Trigonal Ag2Nb2O3Se3 from first principles

Ag2Nb2O3Se3 was modelled from Na2Ta2O3S3 (R3; itself made from LiNbO3 by substitution) by replacing Ta by Nb, then replacing S by Se, then replacing Na by Ag.

Method
The geometry is from PBE (our DFT code, 420 eV cutoff) under symmetry constraints. Values from the machine-learned potential SevenNet-l3i5 follow a separate relaxation.

Computing times, on virtual CPUs of a shared Intel Xeon (Granite Rapids) server
Method | k-points | One run
PBE (our DFT code) | 6×6×6 | 1.9 min on 1 CPU
LAK (VASP) | 6×6×6 | not given
HSE06 (our DFT code) | 4×4×4 | 2 min on 6 CPUs
SevenNet-l3i5 | n/a | under 1 s on 1 CPU
One run is the wall time to compute the 10-atom cell from scratch, at fixed geometry with those k-points, plus any analysis of its bands, orbitals and charges, which differs between methods.

An atom moved by 1.1 Å as the cell relaxed, so its bonds may not be those that it was built with. A machine-learned potential finds that this structure, once disturbed, distorts and gains at least 83 meV per atom. The density of states is a broadened average over interpolated bands, and can be 20% or more from the value at the Fermi level itself.

Structure
The crystal is trigonal, R3 (No. 146, hexagonal axes), with a = 6.260 Å, c = 16.161 Å. Its sites are O 9b (0.0005, 0.5337, 0.2379); Ag 3a (0, 0, 0.2932), 3a (0, 0, 0.7386); Se 9b (0.0616, 0.3224, 0.0736); Nb 3a (0, 0, 0.9504), 3a (0, 0, 0.5269).

Properties
Property | Method and value
Formation energy (eV/atom) | PBE gives −1.045, SevenNet-l3i5 gives −1.070
Volume per atom (Å³) | PBE gives 18.28, SevenNet-l3i5 gives 19.07
Density of states at E_F (states/eV per atom) | PBE gives 0.52

It has no band gap in PBE, and the states at the Fermi level are mainly Nb d and Se p.

Stability
At 0 K, SevenNet-l3i5 finds it unstable, with imaginary vibration at the zone centre (down to 31i cm⁻¹).